Zr6MnFe2Rh3 (Cmmm)

Zr6MnFe2Rh3 was derived from Zr2MnRh (P4/mmm) by replacing 66.7% of the Mn by Fe in an ordered pattern.

Method
We optimised the atoms and lattice with plane-wave r2SCAN, keeping the symmetry. For comparison we relaxed it with PBEsol and the machine-learned potential MACE-MPA-0.

Computing times, on virtual CPUs of a shared Intel Xeon server
Method | k-points | One run
r2SCAN | 7×5×7 | 2.9 min on 4 CPUs
PBEsol | 7×5×7 | 1.7 min on 2 CPUs
r2SCAN (second run) | 7×5×7 | 3.5 min on 2 CPUs
MACE-MPA-0 | n/a | under 1 s on 1 CPU
PBEsol+DMFT (w2dynamics) | 8×6×8 | not given
One run is the wall time to compute the 12-atom cell from scratch, at fixed geometry with those k-points, plus any analysis of its bands, orbitals and charges, which differs between methods. DMFT's k-points and times are for primitive cells, which can have fewer atoms, and one run covers its bands and all the iterations of its loop.

r2SCAN tends to overstate a metal's moments. The formation energy's elemental references include antiferromagnetic fcc Mn. Bulk Zr6MnFe2Rh3 was computed with parallel spins. At its relaxed geometry under PBEsol, one antiparallel start ends about 25 meV per magnetic atom higher, and no other order was tried. That test may not hold for r2SCAN, which finds much larger moments.

Structure
The crystal is orthorhombic (Cmmm). Its primitive cell in POSCAR format:
Zr6MnFe2Rh3
1.0
-3.2369 -3.2369 0
0 0 -6.4618
6.4705 -3.2337 0
Fe Mn Zr Rh
2 1 6 3
Direct
0.5008 0 0.0016
0.8325 0 0.6651
0.1667 0 0.3333
0.0004 0.7595 0.0008
0.333 0.7595 0.6659
0.6667 0.7599 0.3333
0.0004 0.2405 0.0008
0.333 0.2405 0.6659
0.6667 0.2401 0.3333
0.5 0.5 0.0001
0.8333 0.5 0.6666
0.1667 0.5 0.3333

Properties
Formation energy (eV/atom): r2SCAN gives −0.455, PBEsol gives −0.502, MACE-MPA-0 gives −0.500
Spin moment per atom (μB): r2SCAN gives 0.13, PBEsol gives 0.12
Volume per atom (Å³): r2SCAN gives 16.91, PBEsol gives 16.31, MACE-MPA-0 gives 16.92
Bulk modulus (GPa): MACE-MPA-0 gives 143

It has no band gap in r2SCAN. Dynamical mean-field theory (PBEsol+DMFT in w2dynamics; U = 6.6 eV and J = 0.82 eV on Fe d; U = 6 eV and J = 0.76 eV on Mn d; U = 4.5 eV and J = 0.67 eV on Rh d) describes the paramagnet at 600 K. Such results depend on U and J. The paramagnet is a Fermi liquid. It has a mass enhancement of 1.6 and no large unscreened d moment.

Stability
At 0 K, r2SCAN finds no imaginary vibration at the zone centre. Its r2SCAN energy of mixing from Zr2MnRh and Zr2FeRh in the P4/mmm structure is +11 meV/atom.